Relaxed structures: Ca3Cu2Mn2As4

In Ca3Cu2Mn2As4, one As atom in 12 (3-fold site) was replaced by Zn, Ge or Bi. All runs used one cell of 33 atoms, in which the atoms and the lattice relaxed.

Ca3Cu2Mn2As4 (P-3m1), spin-polarized, relaxed in r2SCAN:
{"group": "P-3m1", "cell": {"a": 4.181, "c": 14.94}, "sites": [["As", "2d", "1/3", "2/3", 0.1324], ["As", "2d", "1/3", "2/3", 0.6135], ["Ca", "1a", 0, 0, 0], ["Ca", "2c", 0, 0, 0.2651], ["Cu", "2d", "1/3", "2/3", 0.8662], ["Mn", "2d", "1/3", "2/3", 0.4447]]}

Ca3Cu2Mn2As4 (P-3m1), spin-polarized, relaxed in PBEsol:
{"group": "P-3m1", "cell": {"a": 4.096, "c": 14.746}, "sites": [["As", "2d", "1/3", "2/3", 0.1335], ["As", "2d", "1/3", "2/3", 0.6095], ["Ca", "1a", 0, 0, 0], ["Ca", "2c", 0, 0, 0.2687], ["Cu", "2d", "1/3", "2/3", 0.8638], ["Mn", "2d", "1/3", "2/3", 0.4477]]}

Zn substituting for As (3-fold site) in Ca3Cu2Mn2As4 (P-3m1), 1 in 12, spin-polarized, relaxed in r2SCAN:
{"group": "P31m", "cell": {"a": 7.26, "c": 14.92}, "sites": [["As", "1a", 0, 0, 0.3875], ["As", "2b", "1/3", "2/3", 0.3864], ["As", "2b", "1/3", "2/3", 0.8676], ["As", "3c", 0, 0.3331, 0.1328], ["As", "3c", 0, 0.3339, 0.6136], ["Ca", "3c", 0, 0.6629, 0.9999], ["Ca", "3c", 0, 0.664, 0.7345], ["Ca", "3c", 0, 0.6683, 0.2654], ["Cu", "1a", 0, 0, 0.1292], ["Cu", "2b", "1/3", "2/3", 0.1342], ["Cu", "3c", 0, 0.3332, 0.8665], ["Mn", "1a", 0, 0, 0.5572], ["Mn", "2b", "1/3", "2/3", 0.5554], ["Mn", "3c", 0, 0.3338, 0.4446], ["Zn", "1a", 0, 0, 0.8676]]}

Zn substituting for As (3-fold site) in Ca3Cu2Mn2As4 (P-3m1), 1 in 12, spin-polarized, relaxed in PBEsol:
{"group": "P31m", "cell": {"a": 7.122, "c": 14.671}, "sites": [["As", "1a", 0, 0, 0.6079], ["As", "2b", "1/3", "2/3", 0.1334], ["As", "2b", "1/3", "2/3", 0.6098], ["As", "3c", 0, 0.3331, 0.8664], ["As", "3c", 0, 0.3343, 0.3901], ["Ca", "3c", 0, 0.6624, 0], ["Ca", "3c", 0, 0.6634, 0.2687], ["Ca", "3c", 0, 0.669, 0.7314], ["Cu", "1a", 0, 0, 0.8696], ["Cu", "2b", "1/3", "2/3", 0.8636], ["Cu", "3c", 0, 0.3344, 0.1356], ["Mn", "1a", 0, 0, 0.4445], ["Mn", "2b", "1/3", "2/3", 0.4471], ["Mn", "3c", 0, 0.3343, 0.5528], ["Zn", "1a", 0, 0, 0.1349]]}

Ge substituting for As (3-fold site) in Ca3Cu2Mn2As4 (P-3m1), 1 in 12, spin-polarized, relaxed in r2SCAN:
{"group": "P31m", "cell": {"a": 7.223, "c": 15.068}, "sites": [["As", "1a", 0, 0, 0.3872], ["As", "2b", "1/3", "2/3", 0.3868], ["As", "2b", "1/3", "2/3", 0.8674], ["As", "3c", 0, 0.3341, 0.1345], ["As", "3c", 0, 0.3343, 0.6118], ["Ca", "3c", 0, 0.6676, 0.2656], ["Ca", "3c", 0, 0.6679, 0.9997], ["Ca", "3c", 0, 0.6687, 0.7348], ["Cu", "1a", 0, 0, 0.1323], ["Cu", "2b", "1/3", "2/3", 0.1342], ["Cu", "3c", 0, 0.3314, 0.8661], ["Ge", "1a", 0, 0, 0.8683], ["Mn", "1a", 0, 0, 0.5551], ["Mn", "2b", "1/3", "2/3", 0.5545], ["Mn", "3c", 0, 0.3337, 0.4446]]}

Ge substituting for As (3-fold site) in Ca3Cu2Mn2As4 (P-3m1), 1 in 12, spin-polarized, relaxed in PBEsol:
{"group": "P31m", "cell": {"a": 7.094, "c": 14.829}, "sites": [["As", "1a", 0, 0, 0.3909], ["As", "2b", "1/3", "2/3", 0.3906], ["As", "2b", "1/3", "2/3", 0.8665], ["As", "3c", 0, 0.3339, 0.1354], ["As", "3c", 0, 0.3342, 0.6083], ["Ca", "3c", 0, 0.667, 0.9996], ["Ca", "3c", 0, 0.6677, 0.2677], ["Ca", "3c", 0, 0.668, 0.7329], ["Cu", "1a", 0, 0, 0.1335], ["Cu", "2b", "1/3", "2/3", 0.1358], ["Cu", "3c", 0, 0.3323, 0.8644], ["Ge", "1a", 0, 0, 0.8673], ["Mn", "1a", 0, 0, 0.5522], ["Mn", "2b", "1/3", "2/3", 0.5516], ["Mn", "3c", 0, 0.3337, 0.4474]]}

Bi substituting for As (3-fold site) in Ca3Cu2Mn2As4 (P-3m1), 1 in 12, spin-polarized, relaxed in r2SCAN:
{"group": "P31m", "cell": {"a": 7.311, "c": 15.02}, "sites": [["As", "1a", 0, 0, 0.3867], ["As", "2b", "1/3", "2/3", 0.3861], ["As", "2b", "1/3", "2/3", 0.8672], ["As", "3c", 0, 0.3328, 0.6109], ["As", "3c", 0, 0.3331, 0.135], ["Bi", "1a", 0, 0, 0.8691], ["Ca", "3c", 0, 0.658, 0.0042], ["Ca", "3c", 0, 0.6608, 0.7306], ["Ca", "3c", 0, 0.6681, 0.2664], ["Cu", "1a", 0, 0, 0.1331], ["Cu", "2b", "1/3", "2/3", 0.1373], ["Cu", "3c", 0, 0.3557, 0.8656], ["Mn", "1a", 0, 0, 0.5547], ["Mn", "2b", "1/3", "2/3", 0.554], ["Mn", "3c", 0, 0.3336, 0.443]]}

Bi substituting for As (3-fold site) in Ca3Cu2Mn2As4 (P-3m1), 1 in 12, spin-polarized, relaxed in PBEsol:
{"group": "P31m", "cell": {"a": 7.17, "c": 14.816}, "sites": [["As", "1a", 0, 0, 0.3904], ["As", "2b", "1/3", "2/3", 0.3898], ["As", "2b", "1/3", "2/3", 0.8664], ["As", "3c", 0, 0.3325, 0.6071], ["As", "3c", 0, 0.333, 0.1362], ["Bi", "1a", 0, 0, 0.8686], ["Ca", "3c", 0, 0.6575, 0.0052], ["Ca", "3c", 0, 0.6614, 0.7261], ["Ca", "3c", 0, 0.6681, 0.2701], ["Cu", "1a", 0, 0, 0.1355], ["Cu", "2b", "1/3", "2/3", 0.1401], ["Cu", "3c", 0, 0.3553, 0.8625], ["Mn", "1a", 0, 0, 0.5516], ["Mn", "2b", "1/3", "2/3", 0.5512], ["Mn", "3c", 0, 0.3336, 0.4458]]}
